Cu2TiN2 (P-3m1)

Cu2TiN2 was derived from Li2TiN2 (P-3m1) by replacing Li by Cu.

The geometry is from r2SCAN (our DFT code, 500 eV cutoff) under symmetry constraints. Single-point runs followed with the hybrid HSE06 (VASP). Values from PBEsol (our DFT code) follow a separate relaxation.

Computing times, on virtual CPUs of a shared AMD EPYC server
Method | k-points | One run
r2SCAN (our DFT code) | 13×13×7 | 31 s on 1 CPU
r2SCAN (VASP) | 13×13×7 | not given
PBEsol (our DFT code) | 13×13×7 | 19 s on 1 CPU
mTASK (VASP) | 13×13×7 | not given
r2SCAN+SOC (our DFT code) | 13×13×7 | 68 s on 2 CPUs
HSE06 (VASP) | 12×12×6 | not given
HISS (our DFT code) | 12×12×7 | 28 s on 6 CPUs
RPA@r2SCAN (VASP) | n/a | not given
One run is the wall time to compute the 5-atom cell from scratch, at fixed geometry with those k-points, plus any analysis of its bands, orbitals and charges, which differs between methods. HSE06 (VASP) takes its exact exchange from every second k-point along each axis. The RPA's time for a cell covers about twenty starts of its program, on the primitive cell and several k-meshes, which count as one run.

HSE06 tends to make a metal's bands too wide and its moments too large, so a GGA is often nearer to measurement. The density of states is a broadened average over interpolated bands, and can be 20% or more from the value at the Fermi level itself.

Formation energy (eV/atom): r2SCAN gives −0.474, PBEsol gives −0.447
Volume per atom (Å³): r2SCAN gives 10.11, PBEsol gives 9.90
Bulk modulus (GPa): PBEsol gives 199
Density of states at E_F (states/eV per atom): r2SCAN gives 0.18, HSE06 gives 0.10, PBEsol gives 0.17
Shear modulus (GPa): PBEsol gives 96
Debye temperature from elasticity (K): PBEsol gives 582

It has no band gap in r2SCAN, and the states at the Fermi level are mainly N p and Cu d. It has none in HSE06 or HISS either. Local-orbital LDA in the program SIESTA disagrees on the formation energy, giving −0.783 eV/atom. The machine-learned potential SevenNet-0 disagrees on the shear modulus, giving 51 GPa.

At 0 K, PBEsol finds no imaginary vibration at the zone centre, though the machine-learned potential SevenNet-0 finds it unstable, with imaginary vibration at the zone centre (down to 104i cm⁻¹). The RPA's numerical error is about 5 meV per atom in a crystal with a clear gap and 15 in one without, or at times three times that, so it doesn't resolve smaller differences. In RPA@r2SCAN (VASP), at the r2SCAN geometry, this crystal's formation energy from the elements is −0.373 eV/atom.

The crystal is trigonal (P-3m1). Its primitive cell in fractional coordinates:
a, b, c = 3.014, 3.014, 6.427 Å; α, β, γ = 90°, 90°, 120°
Cu 0.3333 0.6667 0.3542
Cu 0.6667 0.3333 0.6458
N 0.3333 0.6667 0.8269
N 0.6667 0.3333 0.1731
Ti 0 0 0